CsLi2InCl6 (R-3)

CsLi2InCl6 was modelled from CsLi2BiCl6 (R-3) by replacing Bi by In.

How was it computed?
Our DFT code relaxed the cell in r2SCAN, with our DFT code's soft PAW datasets, plane waves to 500 eV, Gaussian smearing of 0.02 eV. That geometry also served for the hybrid HSE06 (our DFT code). A copy was also relaxed with PBEsol (our DFT code).

Computing times, on virtual CPUs of a shared AMD EPYC server
Method | k-points | One run
r2SCAN (our DFT code) | 5×5×5 | 63 s on 1 CPU
PBEsol (our DFT code) | 5×5×5 | 35 s on 1 CPU
MS2 (VASP) | 5×5×5 | not given
MGGAC (VASP) | 5×5×5 | not given
DD-RSH-CAM (VASP) | 3×3×3 | not given
HSE06 (our DFT code) | 3×3×3 | 42 s on 1 CPU
One run is the wall time to compute the 10-atom cell from scratch, at fixed geometry with those k-points, plus any analysis of its bands, orbitals and charges, which differs between methods. One run of DD-RSH-CAM (VASP) leaves out the run for its permittivity.

Where are the atoms?
The crystal is trigonal (R-3). Its primitive cell in fractional coordinates:
a, b, c = 6.439, 6.439, 9.071 Å; α, β, γ = 110.79°, 110.79°, 60°
Li 0.8303 0.8303 0.4908
Li 0.1697 0.1697 0.5092
Cl 0.8842 0.2312 0.6702
Cl 0.1158 0.7688 0.3298
Cl 0.2312 0.5547 0.6702
Cl 0.7688 0.4453 0.3298
Cl 0.5547 0.8842 0.6702
Cl 0.4453 0.1158 0.3298
Cs 0 0 0
In 0.5 0.5 0.5

What is known of its stability?
At 0 K, r2SCAN finds no imaginary vibration at the zone centre.

What does the calculation predict?
Band gap (eV): r2SCAN gives 4.66, HSE06 gives 5.40, PBEsol gives 4.00
Formation energy (eV/atom): r2SCAN gives −1.880, PBEsol gives −1.675
Volume per atom (Å³): r2SCAN gives 29.71, PBEsol gives 28.75
Mean static permittivity: r2SCAN gives 6.7, PBEsol gives 6.8
Bulk modulus (GPa): PBEsol gives 16
Harmonic-mean electron mass (m_e): r2SCAN gives 0.882, PBEsol gives 0.768

In r2SCAN the gap is indirect; the valence edge is mainly Cl p; the conduction edge is mainly In s and Cl p. The hybrid DD-RSH-CAM in the program VASP disagrees on the band gap, giving 7.83 eV. MGGAC in the program VASP disagrees on the harmonic-mean electron mass, giving 1.117 m_e.